AgCuAu2Sn2 (Immm)

The starting structure is that of CuAuSn (I4/mmm), with 1/2 of the Cu replaced by Ag in one ordered arrangement.

Method
Quantum ESPRESSO relaxed the cell in PBE, with GBRV 1.5 ultrasoft PBE pseudopotentials, cutoffs of 60 Ry for the orbitals and 480 Ry for the density, and Gaussian smearing of 0.1 eV. A copy was also relaxed with the machine-learned potential PET-OMat-S.

Computing times, on virtual CPUs of a shared server
Method | k-points | One run
PBE (Quantum ESPRESSO) | 10×10×10 | 2.8 min on 16 CPUs
PET-OMat-S | n/a | under 1 s on 1 CPU
One run is the wall time to compute the 6-atom cell from scratch, at fixed geometry with those k-points, plus any analysis of its bands, orbitals and charges, which differs between methods.

The density of states is a broadened average over interpolated bands, and can be 20% or more from the value at the Fermi level itself.

Structure
data_AgCuAu2Sn2
_symmetry_space_group_name_H-M 'Immm'
_symmetry_Int_Tables_number 71
_cell_length_a 4.027
_cell_length_b 4.282
_cell_length_c 13.782
_cell_angle_alpha 90
_cell_angle_beta 90
_cell_angle_gamma 90
loop_
_atom_site_label
_atom_site_fract_x
_atom_site_fract_y
_atom_site_fract_z
Cu1 0.5 0 0
Ag1 0 0.5 0
Sn1 0 0 0.3371
Au1 0 0 0.1351

Stability
At 0 K, PET-OMat-S finds no imaginary vibration in a supercell of 24 atoms.

Properties
Property | PBE | PET-OMat-S
Formation energy (eV/atom) | −0.079 | −0.096
Volume per atom (Å³) | 19.80 | 19.83
Bulk modulus (GPa) | n/a | 83
Density of states at E_F (states/eV per atom) | 0.35 | n/a

It has no band gap in PBE.